Tetragonal V4Cr from first principles

This crystal was modelled from Ta4Cr (I4/m) by replacing Ta by V.

The geometry is from PBEsol (our DFT code, 420 eV cutoff) under symmetry constraints. Values from the hybrid HSEsol (our DFT code), the machine-learned potential PET-OMat-S and r2SCAN (our DFT code) follow a separate relaxation.

Computing times, on virtual CPUs of a shared AMD EPYC server
Method | k-points | One run
PBEsol (our DFT code) | 12×12×12 | 39 s on 1 CPU
OFR2 (VASP) | 12×12×12 | not given
r2SCAN (our DFT code) | 12×12×12 | 38 s on 1 CPU
HSEsol (our DFT code) | 10×10×10 | 38 s on 8 CPUs
RPA@r2SCAN (VASP) | n/a | not given
PET-OMat-S | n/a | under 1 s on 1 CPU
One run is the wall time to compute the 5-atom cell from scratch, at fixed geometry with those k-points, plus any analysis of its bands, orbitals and charges, which differs between methods. The RPA's time for a cell covers about twenty starts of its program, on the primitive cell and several k-meshes, which count as one run.

The properties listed below are for a state with no moment on Cr. HSEsol tends to make a metal's bands too wide and its moments too large, so a GGA is often nearer to measurement. HSEsol is HSE06's screened hybrid on PBEsol in place of PBE. The density of states is a broadened average over interpolated bands, and can be 20% or more from the value at the Fermi level itself.

The crystal is tetragonal (I4/m). Its primitive cell in extended XYZ format, in Å:
5
Lattice="-3.2817 3.2817 1.4551 3.2817 -3.2817 1.4551 3.2817 3.2817 -1.4551" pbc="T T T"
Cr 0 0 0
V 2.657 1.356 0
V 0.625 1.926 1.455
V 1.356 3.907 0
V 1.926 -0.625 1.455

Formation energy (eV/atom): PBEsol gives −0.039, PET-OMat-S gives −0.032, r2SCAN gives 0.012
Volume per atom (Å³): PBEsol gives 12.54, HSEsol gives 12.34, PET-OMat-S gives 13.02, r2SCAN gives 12.83
Bulk modulus (GPa): PBEsol gives 211, PET-OMat-S gives 182, r2SCAN gives 207
Density of states at E_F (states/eV per atom): PBEsol gives 1.39, HSEsol gives 0.97, r2SCAN gives 1.35
Shear modulus (GPa): PBEsol gives 41, PET-OMat-S gives 23, r2SCAN gives 33
Debye temperature from elasticity (K): PBEsol gives 357, PET-OMat-S gives 272, r2SCAN gives 323
Highest phonon at Γ (cm⁻¹): PBEsol gives 283, PET-OMat-S gives 265, r2SCAN gives 282

It has no band gap in PBEsol, and the states at the Fermi level are mainly V d. It has none in HSEsol either.

At 0 K, PBEsol finds no imaginary vibration at the zone centre. The RPA's numerical error is about 5 meV per atom in a crystal with a clear gap and 15 in one without, or at times three times that, so it doesn't resolve smaller differences. Its formation energies count from magnetic elements whose own energies can be 0.1 to 0.2 eV per atom off. In RPA@r2SCAN (VASP), at the PBEsol geometry and so with some strain energy, this crystal's formation energy from the elements is −0.011 eV/atom.